Computed properties of ZrHf4Co (P4/mmm)

ZrHf4Co was built from ZrTi4Co (P4/mmm) by replacing Ti by Hf.

Our DFT code relaxed the cell in r2SCAN, with our DFT code's soft PAW datasets, plane waves to 500 eV, Gaussian smearing of 0.1 eV. A copy was also relaxed with the hybrid HSE06 (our DFT code), PBEsol (VASP) and the machine-learned potential SevenNet-l3i5.

Computing times, on virtual CPUs of a shared Intel Xeon server
Method | k-points | One run
r2SCAN (our DFT code) | 12×12×3 | 1.8 min on 1 CPU
r2SCAN (VASP) | 12×12×3 | not given
PBEsol (VASP) | 12×12×3 | not given
r2SCAN+rVV10 (our DFT code) | 12×12×3 | 55 s on 1 CPU
TM (VASP) | 12×12×3 | not given
HSE06 (our DFT code) | 10×10×3 | 68 s on 6 CPUs
SevenNet-l3i5 | n/a | under 1 s on 1 CPU
One run is the wall time to compute the 6-atom cell from scratch, at fixed geometry with those k-points, plus any analysis of its bands, orbitals and charges, which differs between methods.

The properties listed below are for a state with no moment on Co. HSE06 tends to make a metal's bands too wide and its moments too large, so a GGA is often nearer to measurement. The density of states is a broadened average over interpolated bands, and can be 20% or more from the value at the Fermi level itself.

{"space_group": "P4/mmm (No. 123)", "abc_angstrom": [3.17, 3.17, 11.976], "angles": [90, 90, 90], "sites": [["Hf", "2g", 0, 0, 0.3701], ["Hf", "2h", 0.5, 0.5, 0.1934], ["Co", "1d", 0.5, 0.5, 0.5], ["Zr", "1a", 0, 0, 0]]}

Property | r2SCAN | HSE06 | PBEsol | SevenNet-l3i5
Formation energy (eV/atom) | −0.047 | 0.041 | −0.118 | −0.130
Volume per atom (Å³) | 20.06 | 20.30 | 19.33 | 20.10
Density of states at E_F (states/eV per atom) | 1.02 | 0.81 | 1.03 | n/a

It has no band gap in r2SCAN. It has none in HSE06 either. The hybrid HSE12 in our DFT code has no result, as its electronic state failed the program's own checks.

At 0 K, SevenNet-l3i5 finds almost no stiffness against one strain.